Ba5Bi2O2 (C2/m)

The starting structure is a calculated one from the Alexandria database (agm003313164).

Method
Our DFT code relaxed the cell in HSE06, with our DFT code's soft PAW datasets, plane waves to 420 eV, Gaussian smearing of 0.02 eV. A copy was also relaxed with r2SCAN (our DFT code).

Computing times, on virtual CPUs of a shared AMD EPYC server
Method | k-points | One run
HSE06 (our DFT code) | 5×5×4 | 66 s on 4 CPUs
HSE06 (VASP) | 3×3×2 | not given
r2SCAN (our DFT code) | 5×5×4 | 92 s on 1 CPU
r2SCAN+D3(BJ)-ATM (our DFT code) | 5×5×4 | 46 s on 1 CPU
HISS (our DFT code) | 3×3×2 | 74 s on 1 CPU
One run is the wall time to compute the 9-atom cell from scratch, at fixed geometry with those k-points, plus any analysis of its bands, orbitals and charges, which differs between methods. Semilocal runs correct the energies, forces and stresses of HSE06 (VASP) and HISS (our DFT code) for a coarse k-mesh, and a single run's time leaves them out.

Spin-orbit coupling is left out of the properties listed below, though the crystal holds Bi.

Structure
The crystal is monoclinic (C2/m). Its primitive cell in JSON:
{"lattice_angstrom": [[7.1445, -2.8141, 0.0229], [7.1445, 2.8141, 0.0229], [-2.1688, 0.0, 7.8373]], "species": ["O", "O", "Ba", "Ba", "Ba", "Ba", "Ba", "Bi", "Bi"], "fractional": [[0.1616, 0.1616, 0.8912], [0.8384, 0.8384, 0.1088], [0.0, 0.0, 0.0], [0.1464, 0.1464, 0.5787], [0.8536, 0.8536, 0.4213], [0.3287, 0.3287, 0.0941], [0.6713, 0.6713, 0.9059], [0.403, 0.403, 0.6994], [0.597, 0.597, 0.3006]]}

Properties
Property | HSE06 | r2SCAN
Band gap (eV) | 1.42 | 1.24
Formation energy (eV/atom) | −1.732 | −1.855
Volume per atom (Å³) | 35.05 | 35.08

In HSE06 the gap is nearly direct. N12 typically makes a semiconductor's gap 0.9 eV too narrow. N12 in the program VASP disagrees on the band gap, giving 0.61 eV. Local-orbital PBEsol+D3 in the program SIESTA disagrees on the band gap, giving 0.84 eV.

Stability
At 0 K, PBEsol in our DFT code finds no imaginary vibration at the zone centre, though the machine-learned potential MACE-MPA-0+D3(BJ) finds a vibration that is very soft or unstable.